Relaxed structures from a DFT study of Cl on F's site in CaF2 (Fm-3m)

They can include metastable forms and reference structures, such as a clean host or a free molecule. Learned potentials proposed many of the starting structures, and made any amorphous part.

A periodic cell (Ca20ClF39, charge +1, net moment 1 μB), relaxed in DD-RSH-CAM:
60
Lattice="-2.7192 5.4383 8.1575 8.1575 5.4383 2.7192 -8.1575 5.4383 -2.7192" pbc="T T T"
Cl -6.797 6.789 -1.358
F -4.027 4.072 -1.303
F -4.416 6.804 -1.344
Ca -2.641 2.689 -0.012
Ca -0.015 5.46 0.01
Ca -2.795 8.128 0.007
Ca -5.317 5.214 0.192
F -1.019 1.365 1.338
F -1.377 6.81 1.349
F -4.109 9.481 1.348
F -1.408 9.51 1.298
F -3.992 3.98 1.423
F -1.358 4.091 1.408
F 1.362 4.147 1.357
F -4.079 6.732 1.369
F -6.808 6.827 1.417
F 1.361 6.796 1.357
F 1.361 9.456 1.357
Ca 2.738 5.461 2.703
Ca 0.015 8.141 2.703
Ca -5.456 8.161 2.736
Ca -2.708 10.832 2.723
Ca -2.708 5.471 2.757
Ca -0.102 2.95 2.921
F -1.34 9.548 4.039
F -1.393 12.297 4.044
F 1.35 4.138 4.132
F -4.076 6.815 4.076
F -1.33 6.834 4.057
F 1.427 6.803 4.092
F 4.231 6.754 4.07
F -9.531 9.478 4.058
F -6.814 9.548 4.112
F -4.077 9.508 4.076
F 1.377 9.479 4.094
F -4.077 12.19 4.076
F -1.416 4.171 4.171
Ca 2.781 8.115 5.441
Ca -2.697 8.162 5.417
Ca -5.447 10.832 5.428
Ca -0.011 10.94 5.398
Ca -2.776 13.553 5.429
Ca 0.014 5.502 5.475
F -1.346 6.828 6.736
F -1.347 9.577 6.739
F 1.421 9.611 6.699
F -4.075 6.732 6.783
F 1.397 6.86 6.827
F -4.045 9.481 6.804
F 4.081 9.51 6.795
F -4.227 12.193 6.801
F -1.424 12.242 6.78
F 1.333 12.273 6.814
Ca 0.107 8.391 7.948
Ca -2.837 16.09 7.96
Ca 2.712 10.91 8.114
Ca -0.011 13.579 8.169
F 3.995 9.417 9.448
F 1.362 9.53 9.464
F 1.381 12.248 9.521

A periodic cell (Ca20ClF39), relaxed in DD-RSH-CAM:
60
Lattice="-2.7192 5.4383 8.1575 8.1575 5.4383 2.7192 -8.1575 5.4383 -2.7192" pbc="T T T"
Cl -6.797 6.802 -1.364
F -4.046 4.049 -1.327
Ca -2.69 2.684 0.001
Ca -2.748 8.123 -0.007
Ca -5.305 5.298 0.122
F -1.366 6.797 1.343
F -4.102 9.493 1.346
F -1.395 9.489 1.323
F -4.012 4.015 1.41
F -1.367 4.102 1.389
F 1.357 4.183 1.357
F -4.071 6.763 1.383
F 1.36 6.802 1.356
F 4.085 6.796 1.368
F 1.357 9.419 1.356
F -6.797 6.817 1.47
Ca 2.706 5.442 2.709
Ca -2.715 5.467 2.743
Ca -5.453 8.171 2.729
Ca 0.005 8.158 2.703
Ca -2.732 10.869 2.701
Ca -0.127 2.868 2.849
F -1.36 6.829 4.035
F -1.414 4.149 4.143
F 1.325 4.111 4.111
F -4.079 6.815 4.075
F 1.347 6.804 4.081
F 4.038 6.773 4.075
F 6.684 6.782 4.075
F -9.551 9.501 4.071
F -6.809 9.547 4.099
F -4.079 9.52 4.075
F -1.349 9.546 4.053
F 1.393 9.499 4.08
F -4.078 12.224 4.075
F -1.385 12.277 4.082
Ca 2.747 8.134 5.431
Ca -2.705 8.171 5.422
Ca 0.003 10.918 5.406
Ca -2.746 13.574 5.438
Ca -0.005 5.478 5.464
Ca -5.426 10.868 5.45
F -1.355 6.824 6.679
F 1.414 9.588 6.725
F -4.085 6.763 6.769
F 1.386 6.84 6.788
F -4.056 9.493 6.805
F 4.078 9.52 6.794
F -1.326 9.552 6.761
F -6.682 12.218 6.797
F -4.038 12.211 6.794
F -1.348 12.245 6.789
F 1.36 12.267 6.835
Ca 0.125 8.305 8.019
Ca 2.716 10.906 8.128
Ca -2.707 10.882 8.16
Ca -0.006 13.597 8.167
F 1.364 9.539 9.479
F 4.01 9.452 9.46
Ca 5.303 10.734 10.749

A periodic cell (Ca20ClF39, charge +4), relaxed in HSE06:
60
Lattice="-2.7192 5.4383 8.1575 8.1575 5.4383 2.7192 -8.1575 5.4383 -2.7192" pbc="T T T"
F -6.738 6.619 -1.776
Cl -6.641 5.454 -0.228
Ca -2.725 2.466 -0.126
Ca -3.186 5.407 -0.059
Ca -2.79 8.365 -0.093
F -6.682 6.795 0.896
F -1.515 4.077 1.191
F 1.313 4.014 1.281
F 1.3 6.845 1.273
F -4.009 6.865 1.35
F -1.308 9.42 1.297
F -4.091 9.588 1.259
F -4.066 4.014 1.373
F -1.48 6.613 1.372
F 1.398 9.484 1.435
Ca -0.189 2.856 2.588
Ca 2.675 5.468 2.624
Ca -5.388 8.191 2.593
Ca -2.69 10.884 2.645
Ca -0.21 7.908 2.685
Ca -2.822 5.428 2.936
F 1.446 9.842 3.799
F 1.324 4.011 3.937
F -6.782 9.468 3.925
F -4.075 9.567 3.936
F -1.411 4.057 4.041
F 6.85 6.737 3.988
F 4.08 6.758 3.988
F -4.168 6.854 4.043
F 1.323 6.873 3.993
F -1.295 9.476 3.998
F -4.074 12.234 4.018
F -1.287 12.231 4.013
F -9.514 9.666 4.087
F -1.442 6.754 4.319
Ca -5.5 10.887 5.136
Ca 0.076 5.314 5.293
Ca -2.874 8.29 5.302
Ca 2.778 8.089 5.377
Ca -2.769 13.562 5.405
Ca -0.2 10.843 5.489
F 1.293 12.217 6.51
F -6.772 9.453 6.641
F 1.316 9.497 6.553
F -3.901 6.797 6.699
F 1.153 6.773 6.686
F -4.215 9.589 6.74
F -1.438 12.222 6.75
F -6.731 12.316 6.671
F -1.43 9.317 6.752
F 4.014 9.47 6.787
F -4.191 12.174 6.875
Ca 2.652 10.876 7.971
Ca 0.07 13.553 8.005
Ca 0.122 8.246 8.114
Ca -2.663 10.842 8.108
F 1.37 12.2 9.34
F 4.007 9.505 9.397
F 1.324 9.601 9.389
Ca 5.24 10.742 10.73

A periodic cell (Ca20ClF39, charge +4), relaxed in DD-RSH-CAM:
60
Lattice="-2.7192 5.4383 8.1575 8.1575 5.4383 2.7192 -8.1575 5.4383 -2.7192" pbc="T T T"
Cl -6.639 5.454 -0.22
Ca -2.733 2.457 -0.121
Ca -3.162 5.413 -0.055
Ca -2.786 8.378 -0.103
F 1.349 1.272 0.811
F -6.674 6.731 0.889
F -1.529 4.068 1.172
F 1.311 4.055 1.287
F -3.996 6.865 1.344
F 1.295 6.852 1.28
F -1.299 9.422 1.295
F -4.085 9.587 1.259
F -4.069 4.029 1.375
F -1.495 6.582 1.374
F 1.411 9.505 1.5
Ca -0.185 2.856 2.552
Ca 2.674 5.461 2.624
Ca -5.375 8.196 2.596
Ca -0.236 7.88 2.666
Ca -2.691 10.877 2.652
Ca -2.828 5.417 2.942
F 1.463 9.911 3.73
F 1.323 3.988 3.939
F -6.771 9.465 3.925
F -4.065 9.556 3.941
F -1.408 4.049 4.031
F 6.811 6.726 3.999
F -4.171 6.845 4.043
F 4.069 6.754 3.996
F 1.314 6.88 3.994
F -1.266 9.468 4.006
F -4.062 12.225 4.032
F -1.269 12.224 4.013
F -9.514 9.656 4.09
F -1.446 6.744 4.303
Ca -5.494 10.877 5.141
Ca 0.083 5.299 5.293
Ca -2.878 8.281 5.316
Ca 2.798 8.066 5.4
Ca -2.764 13.562 5.414
Ca -0.222 10.852 5.52
F 1.312 9.491 6.53
F 1.288 12.218 6.52
F -3.931 6.802 6.697
F 1.186 6.765 6.68
F -6.746 9.454 6.653
F -4.22 9.598 6.743
F -6.703 12.311 6.672
F -1.436 9.345 6.752
F 4.015 9.463 6.796
F -1.437 12.233 6.764
F -4.197 12.172 6.903
Ca 2.64 10.868 7.973
Ca 0.076 13.563 8.013
Ca 0.107 8.228 8.126
Ca -2.67 10.848 8.112
F 1.36 12.197 9.347
F 4.013 9.517 9.399
F 1.323 9.596 9.386
Ca 5.248 10.774 10.733

A periodic cell (Ca20ClF39, charge +1, atomic moments summing to 0.9 μB), relaxed in r2SCAN:
60
Lattice="-2.7192 5.4383 8.1575 8.1575 5.4383 2.7192 -8.1575 5.4383 -2.7192" pbc="T T T"
Cl -6.802 6.794 -1.361
Ca -2.68 2.662 -0.018
Ca 0.008 5.451 0.004
Ca -2.763 8.1 0.016
Ca -5.249 5.221 0.075
F -6.81 6.799 1.077
F -4.109 9.498 1.341
F -3.986 3.993 1.414
F -1.392 4.126 1.358
F 1.355 4.132 1.357
F -4.117 6.743 1.386
F -1.374 6.792 1.416
F 1.357 6.801 1.358
F 1.357 9.448 1.358
F -1.416 9.454 1.365
Ca 2.706 5.452 2.712
Ca 0.004 8.139 2.741
Ca -5.43 8.202 2.702
Ca -2.741 10.87 2.707
Ca -0.193 2.928 2.807
Ca -2.733 5.484 2.772
F 1.304 4.085 4.111
F -4.082 6.849 4.076
F 1.352 6.786 4.097
F 4.064 6.772 4.05
F 6.742 6.771 4.073
F -9.562 9.509 4.078
F -6.802 9.539 4.096
F -4.082 9.525 4.077
F -1.361 9.541 4.056
F 1.401 9.509 4.076
F -4.082 12.222 4.078
F -1.375 12.293 4.069
F -1.429 4.172 4.161
F -1.354 6.831 4.218
Ca 2.755 8.128 5.43
Ca -2.732 8.202 5.449
Ca -5.423 10.867 5.448
Ca -0.019 10.896 5.363
Ca -2.76 13.567 5.444
Ca 0.014 5.458 5.508
F 1.422 9.61 6.711
F 1.348 12.269 6.654
F -4.045 6.744 6.769
F 1.369 6.853 6.804
F -6.745 9.452 6.791
F -4.053 9.497 6.813
F -1.308 9.523 6.761
F 4.075 9.523 6.797
F -6.748 12.209 6.8
F -4.069 12.21 6.824
F -1.356 12.224 6.776
F -1.352 6.8 7.075
Ca 0.187 8.366 8.067
Ca 2.728 10.922 8.101
Ca -0.009 13.577 8.132
Ca -2.913 16.098 8.078
F 3.981 9.431 9.461
F 1.386 9.564 9.515
F 1.368 12.229 9.457
